Relaxed structures: MoCo3

In MoCo3, a fraction x of the Co atoms was replaced by Pt. Every composition used one cell of 8 atoms with 6 of these sites, and the atoms and the lattice relaxed.

MoCo3 (P63/mmc), spin-polarized, relaxed in HISS (doubtful):
{"group": "P6_3/mmc", "cell": {"a": 5.37, "c": 4.311}, "sites": [["Co", "6h", 0.1667, 0.3334, 0.75], ["Mo", "2c", "1/3", "2/3", 0.25]]}

MoCoPt2 (Cmcm), spin-polarized, relaxed in HSE06 (doubtful):
{"group": "Cmcm", "cell": {"a": 5.402, "b": 9.725, "c": 4.41}, "sites": [["Co", "4c", 0, 0.1613, 0.75], ["Mo", "4c", 0, 0.3331, 0.25], ["Pt", "8g", 0.2498, 0.09, 0.25]]}

MoCoPt2 (Cmcm), spin-polarized, relaxed in HISS (doubtful):
{"group": "Cmcm", "cell": {"a": 5.404, "b": 9.693, "c": 4.42}, "sites": [["Co", "4c", 0, 0.1595, 0.75], ["Mo", "4c", 0, 0.3337, 0.25], ["Pt", "8g", 0.2499, 0.41, 0.75]]}

Mo2CoPt5 (Amm2), spin-polarized, relaxed in PBEsol:
{"group": "Amm2", "cell": {"a": 4.494, "b": 5.428, "c": 9.485}, "sites": [["Co", "2b", 0.5, 0, 0.1737], ["Mo", "2a", 0, 0, 0.329], ["Mo", "2b", 0.5, 0, 0.6671], ["Pt", "2a", 0, 0, 0.8289], ["Pt", "4d", 0, 0.2483, 0.087], ["Pt", "4e", 0.5, 0.2423, 0.4137]]}

MoPt3 (P63/mmc), relaxed in HISS:
{"group": "P6_3/mmc", "cell": {"a": 5.474, "c": 4.592}, "sites": [["Mo", "2c", "1/3", "2/3", 0.25], ["Pt", "6h", 0.1711, 0.3422, 0.75]]}
